Tetragonal Sr4SnS5 from first principles

This crystal was modelled from Sr4PbS5 (I4/m) by replacing Pb by Sn.

How was it computed?
HSE06: hybrid DFT (VASP), gave the structure
r2SCAN: meta-GGA DFT (VASP), relaxed for itself
PET-MAD-S 1.6: machine-learned potential, relaxed for itself

Computing times, on virtual CPUs of a shared AMD EPYC server
Method | k-points | One run
HSE06 (VASP) | 3×3×3 | 5.7 min on 12 CPUs
r2SCAN (VASP) | 5×5×5 | 4.8 min on 2 CPUs
MS-PBEl (VASP) | 5×5×5 | 9.1 min on 1 CPU
PET-MAD-S 1.6 | n/a | under 1 s on 1 CPU
One run is the wall time to compute the 10-atom cell from scratch, at fixed geometry with those k-points, plus any analysis of its bands, orbitals and charges, which differs between methods. Semilocal runs correct the energies, forces and stresses of HSE06 (VASP) for a coarse k-mesh, and a single run's time leaves them out.

The formation energy's elemental references include the S8 molecule. The HSE06 k-mesh is coarse, which can put its gap about 0.05 eV off.

Where are the atoms?
The crystal is tetragonal (I4/m). Its primitive cell in POSCAR format:
Sr4SnS5
1.0
-4.7496 4.7496 2.9981
4.7496 -4.7496 2.9981
4.7496 4.7496 -2.9981
S Sr Sn
5 4 1
Direct
0.5 0.5 0
0.0987 0.7022 0.8009
0.9013 0.2978 0.1991
0.2978 0.0987 0.3965
0.7022 0.9013 0.6035
0.2013 0.3991 0.6004
0.7987 0.6009 0.3996
0.6009 0.2013 0.8022
0.3991 0.7987 0.1978
0 0 0

Sr has 6 S at 2.99 to 3.04 Å; Sn has 6 S at 2.98 to 3.00 Å.

What does the calculation predict?
Property | HSE06 | r2SCAN | PET-MAD-S 1.6
Band gap (eV) | 2.26 | 1.95 | n/a
Formation energy (eV/atom) | −1.904 | −2.046 | −2.080
Volume per atom (Å³) | 27.05 | 27.15 | 27.05
Bulk modulus (GPa) | n/a | n/a | 54
Harmonic-mean electron mass (m_e) | n/a | 0.256 | n/a
Harmonic-mean hole mass (m_e) | n/a | 0.38 | n/a

What is known of its stability?
At 0 K, PET-MAD-S 1.6 finds it unstable, with imaginary vibration at the zone centre (down to 135i cm⁻¹).